Crystal record: PtMn8 (I4/mmm)

This crystal was built from PtNi8 (I4/mmm) by replacing Ni by Mn.

VASP relaxed the cell in r2SCAN, with PBE PAW potentials (Mn_pv, Pt), a 500 eV cutoff, Gaussian smearing of 0.1 eV. That geometry also served for the hybrid HSE06 (our DFT code). A copy was also relaxed with PBEsol (VASP) and the machine-learned potential PET-OMat-S.

Computing times, on virtual CPUs of a shared AMD EPYC server
Method | k-points | One run
r2SCAN (VASP) | 9×9×9 | not given
PBEsol (VASP) | 9×9×9 | not given
r2SCAN (our DFT code) | 9×9×9 | 76 s on 1 CPU
HSE06 (our DFT code) | 9×9×9 | 46 s on 12 CPUs
PET-OMat-S | n/a | under 1 s on 1 CPU
PBEsol+DMFT (w2dynamics) | 10×10×10 | not given
One run is the wall time to compute the 9-atom cell from scratch, at fixed geometry with those k-points, plus any analysis of its bands, orbitals and charges, which differs between methods. DMFT's k-points and times are for primitive cells, which can have fewer atoms, and one run covers its bands and all the iterations of its loop.

The properties listed below are for a state with no moment on Mn. The formation energy's elemental references include antiferromagnetic fcc Mn. Optical values are for the mean permittivity over polarisations, from direct transitions, broadened by 0.1 eV or more, and lack excitons, local fields and phonons. They have a k-mesh of their own (12×12×12), which can leave them a few per cent off. Free electrons have Gaussian fillings of 0.2 eV here, and an assumed damping of 0.1 eV. In tests on known metals, the reflectance of orange or red light was typically 5 points off, but up to 30 in coloured ones such as copper and gold. In tests on known crystals, the index and extinction at 193 nm were typically 0.1 off, and at times 0.6. HSE06 tends to make a metal's bands too wide and its moments too large, so a GGA is often nearer to measurement. The density of states is a broadened average over interpolated bands, and can be 20% or more from the value at the Fermi level itself. A review of the runs doubts the formation energy from r2SCAN (VASP) and r2SCAN (our DFT code), as a missing or small moment may come from starting with too little spin, or none. A review of the runs doubts the formation energy, as the reference from which the result counts may be unsound.

The crystal is tetragonal, I4/mmm (No. 139), with a = 7.520 Å, c = 3.510 Å. Its sites are Mn 8h (0.322, 0.322, 0), 8i (0, 0.341, 0); Pt 2a (0, 0, 0).

At 0 K, PET-OMat-S finds no imaginary vibration in a supercell of 72 atoms. In r2SCAN it is unstable against its elements.

Property | Method and value
Formation energy (eV/atom) | r2SCAN gives 0.455, PBEsol gives −0.029, PET-OMat-S gives −0.051
Volume per atom (Å³) | r2SCAN gives 11.03, PBEsol gives 10.89, PET-OMat-S gives 12.47
Reflectance at 589 nm (%) | r2SCAN gives 70.9, PBEsol gives 71.3
Refractive index at 589 nm | r2SCAN gives 3.96, PBEsol gives 3.98
Extinction coefficient at 193 nm | r2SCAN gives 2.16, PBEsol gives 2.22
Bulk modulus (GPa) | PET-OMat-S gives 94
Density of states at E_F (states/eV per atom) | r2SCAN gives 1.19, HSE06 gives 0.78, PBEsol gives 1.29

It has no band gap in r2SCAN, and the states at the Fermi level are mainly Mn d. It has none in HSE06 either. Dynamical mean-field theory (PBEsol+DMFT in w2dynamics; U = 6 eV and J = 0.76 eV on Mn d) describes the paramagnet at 600 K. Such results depend on U and J. The paramagnet is a Fermi liquid. It has a mass enhancement of 1.8 and unscreened d moments of up to 0.8 μB.